Relaxed structures: TaRuCo2

A uniaxial stress strained TaRuCo2 along [100]. Positive strain is tensile. The atoms and the rest of the lattice relaxed, so that the only stress is the imposed one.

TaRuCo2 (P4/mmm), relaxed in LDA (GPAW):
{"group": "P4/mmm", "cell": {"a": 3.668, "c": 3.636}, "sites": [["Co", "2e", 0, 0.5, 0.5], ["Ru", "1c", 0.5, 0.5, 0], ["Ta", "1a", 0, 0, 0]]}

TaRuCo2 (P4/mmm), relaxed in BEEF-vdW (VASP):
{"group": "P4/mmm", "cell": {"a": 3.747, "c": 3.729}, "sites": [["Co", "2e", 0, 0.5, 0.5], ["Ru", "1c", 0.5, 0.5, 0], ["Ta", "1a", 0, 0, 0]]}

TaRuCo2 (P4/mmm), -1.2% uniaxial strain along [100], relaxed in r2SCAN (VASP):
{"group": "Pmmm", "cell": {"a": 3.663, "b": 3.709, "c": 3.732}, "sites": [["Co", "1f", 0.5, 0.5, 0], ["Co", "1g", 0, 0.5, 0.5], ["Ru", "1d", 0.5, 0, 0.5], ["Ta", "1a", 0, 0, 0]]}

TaRuCo2 (P4/mmm), -1.2% uniaxial strain along [100], relaxed in PBEsol (VASP):
{"group": "Pmmm", "cell": {"a": 3.652, "b": 3.677, "c": 3.72}, "sites": [["Co", "1f", 0.5, 0.5, 0], ["Co", "1g", 0, 0.5, 0.5], ["Ru", "1d", 0.5, 0, 0.5], ["Ta", "1a", 0, 0, 0]]}

TaRuCo2 (P4/mmm), -1.2% uniaxial strain along [100], relaxed in LDA (GPAW):
{"group": "Pmmm", "cell": {"a": 3.624, "b": 3.647, "c": 3.69}, "sites": [["Co", "1f", 0.5, 0.5, 0], ["Co", "1g", 0, 0.5, 0.5], ["Ru", "1d", 0.5, 0, 0.5], ["Ta", "1a", 0, 0, 0]]}

TaRuCo2 (P4/mmm), -1.2% uniaxial strain along [100], relaxed in BEEF-vdW (VASP):
{"group": "Pmmm", "cell": {"a": 3.702, "b": 3.74, "c": 3.771}, "sites": [["Co", "1f", 0.5, 0.5, 0], ["Co", "1g", 0, 0.5, 0.5], ["Ru", "1d", 0.5, 0, 0.5], ["Ta", "1a", 0, 0, 0]]}

TaRuCo2 (P4/mmm), +1.2% uniaxial strain along [100], relaxed in r2SCAN (VASP):
{"group": "Pmmm", "cell": {"a": 3.684, "b": 3.69, "c": 3.752}, "sites": [["Co", "1f", 0.5, 0.5, 0], ["Co", "1g", 0, 0.5, 0.5], ["Ru", "1d", 0.5, 0, 0.5], ["Ta", "1a", 0, 0, 0]]}

TaRuCo2 (P4/mmm), +1.2% uniaxial strain along [100], relaxed in PBEsol (VASP):
{"group": "Pmmm", "cell": {"a": 3.656, "b": 3.674, "c": 3.741}, "sites": [["Co", "1d", 0.5, 0, 0.5], ["Co", "1f", 0.5, 0.5, 0], ["Ru", "1g", 0, 0.5, 0.5], ["Ta", "1a", 0, 0, 0]]}

TaRuCo2 (P4/mmm), +1.2% uniaxial strain along [100], relaxed in LDA (GPAW):
{"group": "Pmmm", "cell": {"a": 3.626, "b": 3.646, "c": 3.712}, "sites": [["Co", "1d", 0.5, 0, 0.5], ["Co", "1f", 0.5, 0.5, 0], ["Ru", "1g", 0, 0.5, 0.5], ["Ta", "1a", 0, 0, 0]]}

TaRuCo2 (P4/mmm), +1.2% uniaxial strain along [100], relaxed in BEEF-vdW (VASP):
{"group": "Pmmm", "cell": {"a": 3.719, "b": 3.724, "c": 3.792}, "sites": [["Co", "1d", 0.5, 0, 0.5], ["Co", "1f", 0.5, 0.5, 0], ["Ru", "1g", 0, 0.5, 0.5], ["Ta", "1a", 0, 0, 0]]}

TaRuCo2 (P4/mmm), +2.4% uniaxial strain along [100], relaxed in r2SCAN (VASP):
{"group": "Pmmm", "cell": {"a": 3.66, "b": 3.682, "c": 3.797}, "sites": [["Co", "1f", 0.5, 0.5, 0], ["Co", "1g", 0, 0.5, 0.5], ["Ru", "1d", 0.5, 0, 0.5], ["Ta", "1a", 0, 0, 0]]}

TaRuCo2 (P4/mmm), +2.4% uniaxial strain along [100], relaxed in PBEsol (VASP):
{"group": "Pmmm", "cell": {"a": 3.647, "b": 3.652, "c": 3.785}, "sites": [["Co", "1d", 0.5, 0, 0.5], ["Co", "1f", 0.5, 0.5, 0], ["Ru", "1g", 0, 0.5, 0.5], ["Ta", "1a", 0, 0, 0]]}

TaRuCo2 (P4/mmm), +2.4% uniaxial strain along [100], relaxed in LDA (GPAW):
{"group": "Pmmm", "cell": {"a": 3.617, "b": 3.625, "c": 3.756}, "sites": [["Co", "1d", 0.5, 0, 0.5], ["Co", "1f", 0.5, 0.5, 0], ["Ru", "1g", 0, 0.5, 0.5], ["Ta", "1a", 0, 0, 0]]}

TaRuCo2 (P4/mmm), +2.4% uniaxial strain along [100], relaxed in BEEF-vdW (VASP):
{"group": "Pmmm", "cell": {"a": 3.701, "b": 3.711, "c": 3.837}, "sites": [["Co", "1f", 0.5, 0.5, 0], ["Co", "1g", 0, 0.5, 0.5], ["Ru", "1d", 0.5, 0, 0.5], ["Ta", "1a", 0, 0, 0]]}

TaRuCo2 (P4/mmm), +2.4% uniaxial strain along [100], other dimensions held, relaxed in r2SCAN (VASP):
{"group": "Pmmm", "cell": {"a": 3.699, "b": 3.708, "c": 3.797}, "sites": [["Co", "1d", 0.5, 0, 0.5], ["Co", "1f", 0.5, 0.5, 0], ["Ru", "1g", 0, 0.5, 0.5], ["Ta", "1a", 0, 0, 0]]}

TaRuCo2 (P4/mmm), +2.4% uniaxial strain along [100], other dimensions held, relaxed in PBEsol (VASP):
{"group": "Pmmm", "cell": {"a": 3.666, "b": 3.697, "c": 3.785}, "sites": [["Co", "1d", 0.5, 0, 0.5], ["Co", "1f", 0.5, 0.5, 0], ["Ru", "1g", 0, 0.5, 0.5], ["Ta", "1a", 0, 0, 0]]}

TaRuCo2 (P4/mmm), +2.4% uniaxial strain along [100], other dimensions held, relaxed in LDA (GPAW):
{"group": "Pmmm", "cell": {"a": 3.636, "b": 3.668, "c": 3.756}, "sites": [["Co", "1d", 0.5, 0, 0.5], ["Co", "1f", 0.5, 0.5, 0], ["Ru", "1g", 0, 0.5, 0.5], ["Ta", "1a", 0, 0, 0]]}

TaRuCo2 (P4/mmm), +2.4% uniaxial strain along [100], other dimensions held, relaxed in BEEF-vdW (VASP):
{"group": "Pmmm", "cell": {"a": 3.729, "b": 3.747, "c": 3.837}, "sites": [["Co", "1d", 0.5, 0, 0.5], ["Co", "1f", 0.5, 0.5, 0], ["Ru", "1g", 0, 0.5, 0.5], ["Ta", "1a", 0, 0, 0]]}
